Relaxed structures: Ti3VSi2Ge2

One point defect at a time was put into Ti3VSi2Ge2: Ti vacancy (site 3 of 3); Ge vacancy. The perfect cell has 32 atoms. Its lattice was held, and the atoms relaxed.

Ti3VSi2Ge2 (Pmmm), relaxed in r2SCAN+SOC:
{"group": "Pmmm", "cell": {"a": 3.58, "b": 4.432, "c": 7.464}, "sites": [["Ge", "2q", 0, 0, 0.2548], ["Si", "2t", 0.5, 0.5, 0.253], ["Ti", "1b", 0.5, 0, 0], ["Ti", "1e", 0, 0.5, 0], ["Ti", "1g", 0, 0.5, 0.5], ["V", "1d", 0.5, 0, 0.5]]}

A neutral Ti vacancy (site 3 of 3) in Ti3VSi2Ge2 (Pmmm), 32-atom cell, relaxed in r2SCAN:
{"group": "Fmmm", "cell": {"a": 8.862, "b": 14.32, "c": 14.929}, "sites": [["Ge", "16j", 0.25, 0.25, 0.1265], ["Ge", "16n", 0.2398, 0, 0.1277], ["Si", "16m", 0, 0.1228, 0.1273], ["Si", "16m", 0, 0.1264, 0.3752], ["Ti", "4b", 0, 0, 0.5], ["Ti", "8c", 0, 0.25, 0.25], ["Ti", "8h", 0, 0.2491, 0.5], ["Ti", "8i", 0, 0, 0.2564], ["Ti", "16o", 0.2392, 0.1243, 0], ["V", "16k", 0.25, 0.1253, 0.25]]}

A neutral Ti vacancy (site 3 of 3) in Ti3VSi2Ge2 (Pmmm), 32-atom cell, relaxed in PBEsol:
{"group": "Fmmm", "cell": {"a": 8.755, "b": 14.189, "c": 14.923}, "sites": [["Ge", "16j", 0.25, 0.25, 0.1262], ["Ge", "16n", 0.2445, 0, 0.1278], ["Si", "16m", 0, 0.1228, 0.1265], ["Si", "16m", 0, 0.1258, 0.3745], ["Ti", "4b", 0, 0, 0.5], ["Ti", "8c", 0, 0.25, 0.25], ["Ti", "8h", 0, 0.2478, 0.5], ["Ti", "8i", 0, 0, 0.2546], ["Ti", "16o", 0.2379, 0.124, 0], ["V", "16k", 0.25, 0.1257, 0.25]]}

A neutral Ti vacancy (site 3 of 3) in Ti3VSi2Ge2 (Pmmm), 32-atom cell, relaxed in r2SCAN+SOC:
{"group": "Fmmm", "cell": {"a": 8.864, "b": 14.321, "c": 14.928}, "sites": [["Ge", "16j", 0.25, 0.25, 0.1265], ["Ge", "16n", 0.2395, 0, 0.1277], ["Si", "16m", 0, 0.1228, 0.1273], ["Si", "16m", 0, 0.1264, 0.3752], ["Ti", "4b", 0, 0, 0.5], ["Ti", "8c", 0, 0.25, 0.25], ["Ti", "8h", 0, 0.2491, 0.5], ["Ti", "8i", 0, 0, 0.2564], ["Ti", "16o", 0.2392, 0.1243, 0], ["V", "16k", 0.25, 0.1253, 0.25]]}

A neutral Ge vacancy in Ti3VSi2Ge2 (Pmmm), 32-atom cell, relaxed in r2SCAN:
{"group": "Fmm2", "cell": {"a": 8.862, "b": 14.32, "c": 14.929}, "sites": [["Ge", "4a", 0, 0, 0.095], ["Ge", "4a", 0, 0, 0.3522], ["Ge", "4a", 0, 0, 0.5973], ["Ge", "8c", 0, 0.2486, 0.5977], ["Ge", "8c", 0, 0.2492, 0.3524], ["Si", "16e", 0.2311, 0.126, 0.851], ["Si", "16e", 0.2478, 0.1237, 0.598], ["Ti", "8b", 0.25, 0.25, 0.2234], ["Ti", "8b", 0.25, 0.25, 0.4762], ["Ti", "8c", 0, 0.1241, 0.7274], ["Ti", "8c", 0, 0.1248, 0.2263], ["Ti", "8d", 0.244, 0, 0.9704], ["Ti", "8d", 0.2488, 0, 0.2268], ["V", "8c", 0, 0.1236, 0.4722], ["V", "8c", 0, 0.1289, 0.9749]]}

A neutral Ge vacancy in Ti3VSi2Ge2 (Pmmm), 32-atom cell, relaxed in PBEsol:
{"group": "Fmm2", "cell": {"a": 8.755, "b": 14.189, "c": 14.923}, "sites": [["Ge", "4a", 0, 0, 0.0949], ["Ge", "4a", 0, 0, 0.3517], ["Ge", "4a", 0, 0, 0.5976], ["Ge", "8c", 0, 0.2479, 0.5978], ["Ge", "8c", 0, 0.2488, 0.3522], ["Si", "16e", 0.2379, 0.1261, 0.8512], ["Si", "16e", 0.2472, 0.1235, 0.5979], ["Ti", "8b", 0.25, 0.25, 0.2231], ["Ti", "8b", 0.25, 0.25, 0.4765], ["Ti", "8c", 0, 0.1228, 0.7301], ["Ti", "8c", 0, 0.125, 0.2257], ["Ti", "8d", 0.2425, 0, 0.9706], ["Ti", "8d", 0.2489, 0, 0.2265], ["V", "8c", 0, 0.1235, 0.4719], ["V", "8c", 0, 0.1281, 0.9733]]}

A neutral Ge vacancy in Ti3VSi2Ge2 (Pmmm), 32-atom cell, relaxed in r2SCAN+SOC:
{"group": "Fmm2", "cell": {"a": 8.864, "b": 14.321, "c": 14.928}, "sites": [["Ge", "4a", 0, 0, 0.095], ["Ge", "4a", 0, 0, 0.3522], ["Ge", "4a", 0, 0, 0.5973], ["Ge", "8c", 0, 0.2486, 0.5977], ["Ge", "8c", 0, 0.2492, 0.3524], ["Si", "16e", 0.231, 0.126, 0.851], ["Si", "16e", 0.2479, 0.1237, 0.598], ["Ti", "8b", 0.25, 0.25, 0.2234], ["Ti", "8b", 0.25, 0.25, 0.4762], ["Ti", "8c", 0, 0.1241, 0.7273], ["Ti", "8c", 0, 0.1248, 0.2263], ["Ti", "8d", 0.244, 0, 0.9705], ["Ti", "8d", 0.2488, 0, 0.2268], ["V", "8c", 0, 0.1236, 0.4722], ["V", "8c", 0, 0.1289, 0.9749]]}
